Computed properties of V2Ir3Zn (P4/mmm)

The starting structure is a calculated one from the Alexandria database (agm003438075).

How was it computed?
Our DFT code relaxed the cell in r2SCAN, with our DFT code's soft PAW datasets, plane waves to 500 eV, Gaussian smearing of 0.1 eV. That geometry also served for the hybrid HSE06 (our DFT code). A copy was also relaxed with PBEsol (our DFT code) and the machine-learned potential PET-OMat-S.

Computing times, on virtual CPUs of a shared AMD EPYC server
Method | k-points | One run
r2SCAN (our DFT code) | 13×13×4 | 38 s on 1 CPU
r2SCAN (VASP) | 13×13×4 | not given
PBEsol (our DFT code) | 13×13×4 | 27 s on 1 CPU
OFR2 (VASP) | 13×13×4 | not given
r2SCAN+SOC (our DFT code) | 13×13×4 | 83 s on 1 CPU
HSE06 (our DFT code) | 12×12×4 | 38 s on 6 CPUs
HSEsol (our DFT code) | 12×12×4 | 44 s on 6 CPUs
PET-OMat-S | n/a | under 1 s on 1 CPU
One run is the wall time to compute the 6-atom cell from scratch, at fixed geometry with those k-points, plus any analysis of its bands, orbitals and charges, which differs between methods.

HSE06 tends to make a metal's bands too wide and its moments too large, so a GGA is often nearer to measurement. The density of states is a broadened average over interpolated bands, and can be 20% or more from the value at the Fermi level itself.

Where are the atoms?
The crystal is tetragonal, P4/mmm (No. 123), with a = 2.802 Å, c = 10.454 Å. Its sites are V 2g (0, 0, 0.1721); Zn 1b (0, 0, 1/2); Ir 1c (1/2, 1/2, 0), 2h (1/2, 1/2, 0.3279).

What does the calculation predict?
Property | r2SCAN | HSE06 | PBEsol | PET-OMat-S
Formation energy (eV/atom) | −0.491 | n/a | −0.431 | −0.444
Volume per atom (Å³) | 13.68 | n/a | 13.49 | 14.04
Bulk modulus (GPa) | n/a | n/a | 264 | 225
Density of states at E_F (states/eV per atom) | 0.85 | 0.68 | 0.88 | n/a
Shear modulus (GPa) | n/a | n/a | 119 | 99
Debye temperature from elasticity (K) | n/a | n/a | 390 | 359
Highest phonon at Γ (cm⁻¹) | n/a | n/a | 303 | 283

It has no band gap in r2SCAN, and the states at the Fermi level are mainly V d and Ir d. It has none in HSE06 or HSEsol either.

What is known of its stability?
At 0 K, PBEsol finds no imaginary vibration at the zone centre.